Computed properties of C8H9IN2O3 (P-1)

This crystal was derived from C8H9BrN2O3 (P-1) by replacing Br by I.

How was it computed?
Structure relaxed by HSE06+D3 in the program VASP. Relaxed separately: r2SCAN+D3(BJ) (our DFT code).

Computing times, on virtual CPUs of a shared AMD EPYC server
Method | k-points | One run
HSE06+D3 (VASP) | 2×2×2 | not given
r2SCAN+D3(BJ) (our DFT code) | 3×3×3 | 69 s on 2 CPUs
SCAN+rVV10 (VASP) | 3×3×3 | not given
r2SCAN+D4 (our DFT code) | 3×3×3 | 37 s on 2 CPUs
HSE03+SOC (our DFT code) | 2×2×2 | 2.7 min on 6 CPUs
One run is the wall time to compute the 46-atom cell from scratch, at fixed geometry with those k-points, plus any analysis of its bands, orbitals and charges, which differs between methods. Semilocal runs correct the energies, forces and stresses of HSE06+D3 (VASP) and HSE03+SOC (our DFT code) for a coarse k-mesh, and a single run's time leaves them out.

Spin-orbit coupling is left out of the properties listed below, though the crystal holds I. The formation energy's elemental references include diamond-cubic C and the I2 molecule. HSE06+D3 (VASP): In tests on layered crystals, this functional mostly had a layer's own lattice within 1%, but put the layers 2 to 3% too far apart. The HSE06+D3 k-mesh is coarse, which can put its gap about 0.05 eV off.

Where are the atoms?
The crystal is triclinic, P-1 (No. 2), with a = 7.868 Å, b = 8.751 Å, c = 9.271 Å, α = 64.8°, β = 65.2°, γ = 72.0°. Its sites are H 2i (0.871, 0.285, 0.179), 2i (0.265, 0.464, 0.443), 2i (0.165, 0.392, 0.898), 2i (0.396, 0.233, 0.625), 2i (0.045, 0.003, 0.621), 2i (0.360, 0.793, 0.190), 2i (0.140, 0.746, 0.348), 2i (0.170, 0.845, 0.031), 2i (0.298, 0.643, 0.034); C 2i (0.608, 0.315, 0.371), 2i (0.533, 0.207, 0.534), 2i (0.670, 0.059, 0.559), 2i (0.823, 0.080, 0.411), 2i (0.532, 0.482, 0.272), 2i (0.258, 0.705, 0.249), 2i (0.191, 0.712, 0.115), 2i (0.008, 0.646, 0.182); N 2i (0.784, 0.236, 0.299), 2i (0.347, 0.537, 0.331); O 2i (0.638, 0.570, 0.135), 2i (0.039, 0.352, 0.940), 2i (0.089, 0.401, 0.669); I 2i (0.347, 0.144, 0.217).

What does the calculation predict?
Property | Method and value
Band gap (eV) | HSE06+D3 gives 4.21, r2SCAN+D3(BJ) gives 3.38
Formation energy (eV/atom) | r2SCAN+D3(BJ) gives −0.370
Volume per atom (Å³) | HSE06+D3 gives 11.25, r2SCAN+D3(BJ) gives 11.09

In HSE06+D3 the gap is indirect; the valence edge is mainly C p and I p; the conduction edge is mainly C p and N p. The machine-learned potential SevenNet-0+D3(BJ) has no result, as it relaxes the crystal to another structure.